Relaxed structures: Ti2C

In Ti2C, one Ti atom in 32 was replaced by As or Y. All runs used one cell of 48 atoms, in which the atoms and the lattice relaxed.

As substituting for Ti in Ti2C (Fd-3m), 1 in 32, relaxed in r2SCAN:
{"group": "R3m", "cell": {"a": 12.162, "c": 15.068}, "sites": [["As", "3a", 0, 0, 0.0711], ["C", "3a", 0, 0, 0.3774], ["C", "9b", 0.0833, 0.1667, 0.5433], ["C", "9b", 0.1691, 0.3381, 0.7085], ["C", "9b", 0.1714, 0.0857, 0.2192], ["C", "18c", 0.0006, 0.2522, 0.8736], ["Ti", "3a", 0, 0, 0.6197], ["Ti", "9b", 0.0014, 0.5007, 0.1316], ["Ti", "9b", 0.0043, 0.5022, 0.6197], ["Ti", "9b", 0.0787, 0.1575, 0.292], ["Ti", "9b", 0.0891, 0.1782, 0.7925], ["Ti", "9b", 0.16, 0.08, 0.4626], ["Ti", "9b", 0.1752, 0.0876, 0.9525], ["Ti", "18c", 0.0092, 0.2556, 0.6243], ["Ti", "18c", 0.0934, 0.4191, 0.7965]]}

As substituting for Ti in Ti2C (Fd-3m), 1 in 32, relaxed in PBEsol:
{"group": "R3m", "cell": {"a": 12.052, "c": 14.934}, "sites": [["As", "3a", 0, 0, 0.0756], ["C", "3a", 0, 0, 0.3776], ["C", "9b", 0.0834, 0.1668, 0.5434], ["C", "9b", 0.1691, 0.3381, 0.7085], ["C", "9b", 0.1692, 0.0846, 0.2175], ["C", "18c", 0.0007, 0.2521, 0.8737], ["Ti", "3a", 0, 0, 0.6202], ["Ti", "9b", 0.0012, 0.5006, 0.1312], ["Ti", "9b", 0.0036, 0.5018, 0.6199], ["Ti", "9b", 0.0791, 0.1582, 0.2924], ["Ti", "9b", 0.0888, 0.1777, 0.7924], ["Ti", "9b", 0.1604, 0.0802, 0.4623], ["Ti", "9b", 0.1738, 0.0869, 0.9529], ["Ti", "18c", 0.0087, 0.2555, 0.6244], ["Ti", "18c", 0.0931, 0.4195, 0.7961]]}

As substituting for Ti in Ti2C (Fd-3m), 1 in 32, relaxed in r2SCAN+SOC:
{"group": "R3m", "cell": {"a": 12.161, "c": 15.069}, "sites": [["As", "3a", 0, 0, 0.0711], ["C", "3a", 0, 0, 0.3775], ["C", "9b", 0.0833, 0.1666, 0.5434], ["C", "9b", 0.1692, 0.3383, 0.7085], ["C", "9b", 0.1717, 0.0858, 0.2196], ["C", "18c", 0.0006, 0.2521, 0.8734], ["Ti", "3a", 0, 0, 0.6198], ["Ti", "9b", 0.0016, 0.5008, 0.1316], ["Ti", "9b", 0.0045, 0.5023, 0.6196], ["Ti", "9b", 0.0787, 0.1575, 0.2922], ["Ti", "9b", 0.0892, 0.1783, 0.7923], ["Ti", "9b", 0.1601, 0.08, 0.4627], ["Ti", "9b", 0.175, 0.0875, 0.9524], ["Ti", "18c", 0.0093, 0.2557, 0.6243], ["Ti", "18c", 0.0934, 0.4191, 0.7964]]}

As substituting for Ti in Ti2C (Fd-3m), 1 in 32, relaxed in HSE06:
{"group": "R3m", "cell": {"a": 12.094, "c": 14.986}, "sites": [["As", "3a", 0, 0, 0.0728], ["C", "3a", 0, 0, 0.377], ["C", "9b", 0.0833, 0.1666, 0.5432], ["C", "9b", 0.169, 0.338, 0.7085], ["C", "9b", 0.1704, 0.0852, 0.2186], ["C", "18c", 0.0007, 0.2522, 0.8738], ["Ti", "3a", 0, 0, 0.6194], ["Ti", "9b", 0.0012, 0.5006, 0.132], ["Ti", "9b", 0.0037, 0.5019, 0.6194], ["Ti", "9b", 0.0787, 0.1574, 0.2917], ["Ti", "9b", 0.0894, 0.1788, 0.7927], ["Ti", "9b", 0.1598, 0.0799, 0.4625], ["Ti", "9b", 0.1753, 0.0877, 0.9527], ["Ti", "18c", 0.0097, 0.2558, 0.6243], ["Ti", "18c", 0.0933, 0.4186, 0.7964]]}

Y substituting for Ti in Ti2C (Fd-3m), 1 in 32, relaxed in r2SCAN:
{"group": "R3m", "cell": {"a": 12.273, "c": 14.996}, "sites": [["C", "3a", 0, 0, 0.375], ["C", "9b", 0.0831, 0.1663, 0.5416], ["C", "9b", 0.1668, 0.3336, 0.7087], ["C", "9b", 0.1739, 0.087, 0.213], ["C", "18c", 0.0838, 0.4162, 0.5414], ["Ti", "3a", 0, 0, 0.6187], ["Ti", "9b", 0.0011, 0.5006, 0.1306], ["Ti", "9b", 0.0064, 0.5032, 0.6205], ["Ti", "9b", 0.0788, 0.1577, 0.2895], ["Ti", "9b", 0.0873, 0.1747, 0.7932], ["Ti", "9b", 0.1574, 0.0787, 0.461], ["Ti", "9b", 0.1794, 0.0897, 0.9526], ["Ti", "18c", 0.0089, 0.2534, 0.623], ["Ti", "18c", 0.086, 0.4091, 0.7957], ["Y", "3a", 0, 0, 0.1143]]}

Y substituting for Ti in Ti2C (Fd-3m), 1 in 32, relaxed in PBEsol:
{"group": "R3m", "cell": {"a": 12.168, "c": 14.868}, "sites": [["C", "3a", 0, 0, 0.375], ["C", "9b", 0.0832, 0.1663, 0.5416], ["C", "9b", 0.1667, 0.3335, 0.7087], ["C", "9b", 0.1735, 0.0868, 0.2127], ["C", "18c", 0.0837, 0.4162, 0.5414], ["Ti", "3a", 0, 0, 0.619], ["Ti", "9b", 0.001, 0.5005, 0.1303], ["Ti", "9b", 0.006, 0.503, 0.6208], ["Ti", "9b", 0.0791, 0.1583, 0.2897], ["Ti", "9b", 0.0871, 0.1742, 0.7933], ["Ti", "9b", 0.158, 0.079, 0.4607], ["Ti", "9b", 0.1788, 0.0894, 0.953], ["Ti", "18c", 0.0083, 0.2532, 0.6231], ["Ti", "18c", 0.0859, 0.4097, 0.7954], ["Y", "3a", 0, 0, 0.1142]]}

Y substituting for Ti in Ti2C (Fd-3m), 1 in 32, relaxed in r2SCAN+SOC:
{"group": "R3m", "cell": {"a": 12.272, "c": 14.995}, "sites": [["C", "3a", 0, 0, 0.3749], ["C", "9b", 0.0831, 0.1663, 0.5416], ["C", "9b", 0.1668, 0.3335, 0.7087], ["C", "9b", 0.1739, 0.0869, 0.213], ["C", "18c", 0.0839, 0.4162, 0.5414], ["Ti", "3a", 0, 0, 0.6186], ["Ti", "9b", 0.0012, 0.5006, 0.1307], ["Ti", "9b", 0.0065, 0.5032, 0.6205], ["Ti", "9b", 0.0789, 0.1577, 0.2895], ["Ti", "9b", 0.0874, 0.1747, 0.7932], ["Ti", "9b", 0.1575, 0.0787, 0.461], ["Ti", "9b", 0.1795, 0.0898, 0.9527], ["Ti", "18c", 0.0089, 0.2534, 0.6229], ["Ti", "18c", 0.0859, 0.409, 0.7957], ["Y", "3a", 0, 0, 0.1142]]}

Y substituting for Ti in Ti2C (Fd-3m), 1 in 32, relaxed in HSE06:
{"group": "R3m", "cell": {"a": 12.207, "c": 14.916}, "sites": [["C", "3a", 0, 0, 0.375], ["C", "9b", 0.0831, 0.1663, 0.5416], ["C", "9b", 0.1668, 0.3335, 0.7086], ["C", "9b", 0.174, 0.087, 0.2129], ["C", "18c", 0.0838, 0.4162, 0.5414], ["Ti", "3a", 0, 0, 0.6185], ["Ti", "9b", 0.001, 0.5005, 0.1309], ["Ti", "9b", 0.0065, 0.5033, 0.6201], ["Ti", "9b", 0.0786, 0.1572, 0.2893], ["Ti", "9b", 0.0875, 0.1751, 0.7934], ["Ti", "9b", 0.157, 0.0785, 0.4612], ["Ti", "9b", 0.1798, 0.0899, 0.9525], ["Ti", "18c", 0.0094, 0.2536, 0.6229], ["Ti", "18c", 0.0862, 0.4088, 0.7957], ["Y", "3a", 0, 0, 0.1148]]}
